Relaxed structures: InP

One point defect at a time was put into strained InP: In-on-P antisite; P interstitial. The perfect cell has 32 atoms. Its lattice was held, and the atoms relaxed.

A neutral P interstitial in InP (I-4m2), under -1.5% of biaxial strain in the (001) plane, 32-atom cell, relaxed in PBE (GPAW):
33
Lattice="0 -8.2945 6.0328 8.2945 0 -6.0328 8.2945 0 6.0328" pbc="T T T"
P 8.32 -2.17 -1.809
P 4.266 -2.096 -1.558
P 12.346 -2.086 -1.479
P 7.465 -4.21 -1.405
In 4.451 -4.21 -0.139
In 8.342 -0.224 -0.049
In 4.116 -0.101 -0.002
In 12.41 -0.025 -0.002
In 8.256 -4.21 0.915
P 6.226 -0.211 1.408
P 10.374 -0.106 1.504
P 2.079 -0.02 1.504
P 10.569 -4.21 1.713
P 6.001 -4.21 1.933
In 2.156 -2.187 2.831
In 14.497 -2.03 2.781
In 10.424 -6.344 3.126
In 10.424 -2.076 3.126
In 6.185 -6.394 3.201
In 6.185 -2.026 3.201
P 12.56 -6.324 4.475
P 8.324 -6.358 4.58
P 4.051 -6.334 4.554
P 8.324 -2.062 4.58
In 0.047 -8.197 5.984
In 4.15 -4.21 5.95
In 8.337 -4.21 6.003
P 10.531 -4.21 7.332
P 14.52 -8.21 7.44
P 6.221 -4.21 7.448
In 6.203 -6.39 8.814
In 10.451 -6.234 8.864
P 8.32 -6.25 10.256
